Computed properties of CdBe4S4Se (I-4m2)

This crystal was derived from CdZn4S4Se (I-4m2; itself made from Zn5S4Se by substitution) by replacing Zn by Be.

r2SCAN: meta-GGA DFT (our DFT code), gave the structure
HSE06: hybrid DFT (our DFT code), at the r2SCAN geometry
PBEsol: plane-wave DFT (our DFT code), relaxed for itself
DD-r2SCANH: dielectric-dependent hybrid DFT (VASP), at the r2SCAN geometry

Computing times, on virtual CPUs of a shared AMD EPYC server
Method | k-points | One run
r2SCAN (our DFT code) | 7×7×7 | 94 s on 1 CPU
PBEsol (our DFT code) | 7×7×7 | 42 s on 1 CPU
MS2 (VASP) | 7×7×7 | not given
HSE06 (our DFT code) | 4×4×4 | 2.1 min on 1 CPU
DD-r2SCANH (VASP) | 4×4×4 | not given
One run is the wall time to compute the 10-atom cell from scratch, at fixed geometry with those k-points, plus any analysis of its bands, orbitals and charges, which differs between methods. One run of DD-r2SCANH (VASP) leaves out the run for its permittivity. Semilocal runs correct the energies, forces and stresses of HSE06 (our DFT code) for a coarse k-mesh, and a single run's time leaves them out.

The formation energy's elemental references include the S8 molecule. DD-r2SCANH is a dielectric-dependent global hybrid on r2SCAN, whose share of exact exchange is 1/ε∞. By the cell's electronic permittivity in r2SCAN, 1/ε∞ is 19.0%. The HSE06 k-mesh is coarse, which can put its gap about 0.05 eV off.

The crystal is tetragonal, I-4m2 (No. 119), with a = 3.581 Å, c = 26.276 Å. Its sites are S 4f (1/2, 0, 0.1553), 4f (0, 1/2, 0.0665); Be 4e (0, 0, 0.2999), 4e (0, 0, 0.1102); Se 2c (0, 1/2, 1/4); Cd 2b (0, 0, 1/2). Cd has 4 S at 2.50 Å.

Property | Method and value
Band gap (eV) | r2SCAN gives 3.24, HSE06 gives 3.75, PBEsol gives 2.61, DD-r2SCANH gives 4.36
Formation energy (eV/atom) | r2SCAN gives −1.043, PBEsol gives −0.908
Volume per atom (Å³) | r2SCAN gives 16.84, PBEsol gives 16.49
Mean static permittivity | r2SCAN gives 8.2, PBEsol gives 8.4
Bulk modulus (GPa) | PBEsol gives 85
Harmonic-mean hole mass (m_e) | r2SCAN gives 0.53, HSE06 gives 0.50, PBEsol gives 0.49
Mean electronic permittivity | r2SCAN gives 5.26, PBEsol gives 5.81
Shear modulus (GPa) | PBEsol gives 46
Debye temperature from elasticity (K) | PBEsol gives 468
Highest TO phonon at Γ (cm⁻¹) | r2SCAN gives 628, PBEsol gives 625

In r2SCAN the gap is direct; the valence edge is mainly S p and Se p.

At 0 K, r2SCAN finds no imaginary vibration at the zone centre.